Relaxed structures: CrCo3Si4

In CrCo3Si4, every Co atom was replaced by Fe, Ru, Ir or Pt. Each began in the structure of CrCo3Si4, and the atoms and the lattice relaxed within its symmetry.

CrRu3Si4 (R3), held on the lattice of CrCo3Si4, relaxed in PBEsol:
{"group": "R3", "cell": {"a": 6.267, "c": 7.73}, "sites": [["Cr", "3a", 0, 0, 0.8594], ["Ru", "9b", 0.0903, 0.6882, 0.0469], ["Si", "3a", 0, 0, 0.1531], ["Si", "9b", 0.0418, 0.2704, 0.6156]]}
